Tetragonal BaZnAg2Ga from first principles

This crystal was derived from BaZn3Ga (I4mm) by replacing 66.7% of the Zn by Ag in an ordered pattern.

Method
r2SCAN: meta-GGA DFT, gave the structure
HSE06: hybrid DFT, relaxed for itself
PBEsol: plane-wave DFT, relaxed for itself
PET-OMAD-S: machine-learned potential, relaxed for itself

Computing times, on virtual CPUs of a shared AMD EPYC server
Method | k-points | One run
r2SCAN | 9×9×9 | 69 s on 1 CPU
PBEsol | 9×9×9 | 53 s on 1 CPU
r2SCAN+D3(BJ) | 9×9×9 | 54 s on 1 CPU
HSE06 | 7×7×7 | 96 s on 4 CPUs
PET-OMAD-S | n/a | under 1 s on 1 CPU
One run is the wall time to compute the 5-atom cell from scratch, at fixed geometry with those k-points, plus any analysis of its bands, orbitals and charges, which differs between methods.

HSE06 tends to make a metal's bands too wide and its moments too large, so a GGA is often nearer to measurement. The density of states is a broadened average over interpolated bands, and can be 20% or more from the value at the Fermi level itself.

Properties
Property | Method and value
Formation energy (eV/atom) | r2SCAN gives −0.258, HSE06 gives −0.244, PBEsol gives −0.244, PET-OMAD-S gives −0.247
Volume per atom (Å³) | r2SCAN gives 23.32, HSE06 gives 24.03, PBEsol gives 22.46, PET-OMAD-S gives 22.41
Bulk modulus (GPa) | PBEsol gives 56, PET-OMAD-S gives 55
Density of states within 0.4 eV of E_F (states/eV per atom) | r2SCAN gives 0.50, HSE06 gives 0.43, PBEsol gives 0.54
Shear modulus (GPa) | PBEsol gives 14, PET-OMAD-S gives 16
Debye temperature from elasticity (K) | PBEsol gives 169, PET-OMAD-S gives 179

It has no band gap in r2SCAN. It has none in HSE06 either.

Stability
At 0 K, r2SCAN finds no imaginary vibration at the zone centre.

Structure
The crystal is tetragonal, I4mm (No. 107), with a = 4.844 Å, c = 9.938 Å. Its sites are Zn 2a (0, 0, 0.631); Ag 4b (0, 1/2, 0.253); Ga 2a (0, 0, 0.365); Ba 2a (0, 0, 0.000).